Crystal record: ZrMo4VN6 (R3)

This crystal was modelled from ZrNb4VN6 (R3; itself made from NbN by substitution) by replacing Nb by Mo.

The geometry is from r2SCAN (our DFT code, 500 eV cutoff) under symmetry constraints. Values from the hybrid HSE06 (our DFT code) follow a separate relaxation.

Computing times, on virtual CPUs of a shared AMD EPYC server
Method | k-points | One run
r2SCAN (our DFT code) | 8×8×8 | 2 min on 1 CPU
r2SCAN+SOC (our DFT code) | 8×8×8 | 2.7 min on 2 CPUs
HSE06 (our DFT code) | 8×8×8 | 1.7 min on 8 CPUs
HISS (our DFT code) | 8×8×8 | 3 min on 8 CPUs
PBEsol+DMFT (w2dynamics) | 8×8×8 | not given
One run is the wall time to compute the 12-atom cell from scratch, at fixed geometry with those k-points, plus any analysis of its bands, orbitals and charges, which differs between methods. DMFT's k-points and times are for primitive cells, which can have fewer atoms, and one run covers its bands and all the iterations of its loop.

The resistivity is only the part that phonons cause in a perfect, ordered crystal, by the Boltzmann equation with harmonic phonons and no thermal expansion. In tests, half of 74 compounds measured 1.1 to 2 times r2SCAN's value, or 1.2 to 2.1 times PBEsol's, in part from their defects. A quarter measured more, carbides often several times as much, and a few about a third less than was computed. With a mean free path under about 3 nm a real metal's resistivity begins to saturate. That is left out, and may be why PBEsol puts titanium's and vanadium's about 25% high. Vanadium's is 60% high in r2SCAN, which makes its coupling too strong. The mean over directions is the inverse of the mean conductivity, and is near a polycrystal's value. HSE06 tends to make a metal's bands too wide and its moments too large, so a GGA is often nearer to measurement.

The crystal is trigonal (R3). Its primitive cell in POSCAR format:
ZrMo4VN6
1.0
2.5234 1.4569 5.4795
-2.5234 1.4569 5.4795
0 -2.9138 5.4795
N V Zr Mo
6 1 1 4
Direct
0.1632 0.5144 0.8264
0.3445 0.656 0.9954
0.5144 0.8264 0.1632
0.656 0.9954 0.3445
0.8264 0.1632 0.5144
0.9954 0.3445 0.656
0.7499 0.7499 0.7499
0.0833 0.0833 0.0833
0.2489 0.9173 0.5838
0.5838 0.2489 0.9173
0.4168 0.4168 0.4168
0.9173 0.5838 0.2489

Formation energy (eV/atom): r2SCAN gives −0.704, HSE06 gives −0.578
Volume per atom (Å³): r2SCAN gives 10.07, HSE06 gives 9.85
Resistivity from phonons at 300 K (mean over directions), in μΩ cm: r2SCAN gives 54.6

It has no band gap in r2SCAN, and the states at the Fermi level are mainly Mo d and V d. It has none in HSE06 or HISS either. VdW-DF2 in the program VASP disagrees on the volume per atom, giving 10.91 Å³. PBEsol in our DFT code disagrees on the resistivity from phonons at 300 K (mean over directions), giving 38.4 μΩ cm. Dynamical mean-field theory (PBEsol+DMFT in w2dynamics; U = 3.7 eV and J = 0.53 eV on Mo d; U = 5.8 eV and J = 0.64 eV on V d; a static U of 6 eV on N p) describes the paramagnet at 600 K. Such results depend on U and J, and some true Mott insulators stay metals. The paramagnet is a Fermi liquid. It has a mass enhancement of 1.2 and no large unscreened d moment.

At 0 K, r2SCAN finds no imaginary vibration in a supercell of 96 atoms.